Relaxed structures: Mn6CoPt

In Mn6CoPt, one Co atom in 4 was replaced by Fe, Ni or Ir. All runs used one cell of 32 atoms, in which the atoms and the lattice relaxed.

Mn6CoPt (P4/mmm), spin-polarized, relaxed in PBEsol (doubtful):
{"group": "P4/mmm", "cell": {"a": 3.578, "c": 7.09}, "sites": [["Co", "1c", 0.5, 0.5, 0], ["Mn", "1a", 0, 0, 0], ["Mn", "1b", 0, 0, 0.5], ["Mn", "4i", 0, 0.5, 0.2365], ["Pt", "1d", 0.5, 0.5, 0.5]]}

Fe substituting for Co in Mn6CoPt (P4/mmm), 1 in 4, spin-polarized, relaxed in PBEsol (doubtful):
{"group": "I4/mmm", "cell": {"a": 7.158, "c": 14.164}, "sites": [["Co", "2a", 0, 0, 0], ["Co", "4c", 0, 0.5, 0], ["Fe", "2b", 0, 0, 0.5], ["Mn", "8f", 0.25, 0.25, 0.25], ["Mn", "8h", 0.2497, 0.2497, 0], ["Mn", "16n", 0, 0.2495, 0.382], ["Mn", "16n", 0, 0.2502, 0.1183], ["Pt", "4d", 0, 0.5, 0.25], ["Pt", "4e", 0, 0, 0.2499]]}

Fe substituting for Co in Mn6CoPt (P4/mmm), 1 in 4, spin-polarized, relaxed in r2SCAN (doubtful):
{"group": "I4/mmm", "cell": {"a": 7.665, "c": 16.077}, "sites": [["Co", "2a", 0, 0, 0], ["Co", "4c", 0, 0.5, 0], ["Fe", "2b", 0, 0, 0.5], ["Mn", "8f", 0.25, 0.25, 0.25], ["Mn", "8h", 0.2496, 0.2496, 0.5], ["Mn", "16n", 0, 0.2497, 0.1223], ["Mn", "16n", 0, 0.2505, 0.3779], ["Pt", "4d", 0, 0.5, 0.25], ["Pt", "4e", 0, 0, 0.2513]]}

Ni substituting for Co in Mn6CoPt (P4/mmm), 1 in 4, spin-polarized, relaxed in PBEsol (doubtful):
{"group": "I4/mmm", "cell": {"a": 7.155, "c": 14.191}, "sites": [["Co", "2a", 0, 0, 0], ["Co", "4c", 0, 0.5, 0], ["Mn", "8f", 0.25, 0.25, 0.25], ["Mn", "8h", 0.2498, 0.2498, 0], ["Mn", "16n", 0, 0.2496, 0.1183], ["Mn", "16n", 0, 0.2512, 0.3813], ["Ni", "2b", 0, 0, 0.5], ["Pt", "4d", 0, 0.5, 0.25], ["Pt", "4e", 0, 0, 0.2505]]}

Ir substituting for Co in Mn6CoPt (P4/mmm), 1 in 4, spin-polarized, relaxed in PBEsol (doubtful):
{"group": "I4/mmm", "cell": {"a": 7.18, "c": 14.305}, "sites": [["Co", "2b", 0, 0, 0.5], ["Co", "4c", 0, 0.5, 0], ["Ir", "2a", 0, 0, 0], ["Mn", "8f", 0.25, 0.25, 0.25], ["Mn", "8h", 0.2458, 0.2458, 0.5], ["Mn", "16n", 0, 0.2494, 0.3815], ["Mn", "16n", 0, 0.2548, 0.1209], ["Pt", "4d", 0, 0.5, 0.25], ["Pt", "4e", 0, 0, 0.2505]]}
